Relaxed structures: WTiO4

In WTiO4, every Ti atom was replaced by V or Hf. Each began in the structure of WTiO4, and the atoms and the lattice relaxed within its symmetry.

WHfO4 (Cmmm), held on the lattice of WTiO4, relaxed in PBE (VASP):
{"group": "Cmmm", "cell": {"a": 6.685, "b": 6.925, "c": 2.875}, "sites": [["Hf", "2b", 0, 0.5, 0], ["O", "4h", 0.2105, 0.5, 0.5], ["O", "4i", 0, 0.2061, 0], ["W", "2d", 0, 0, 0.5]]}
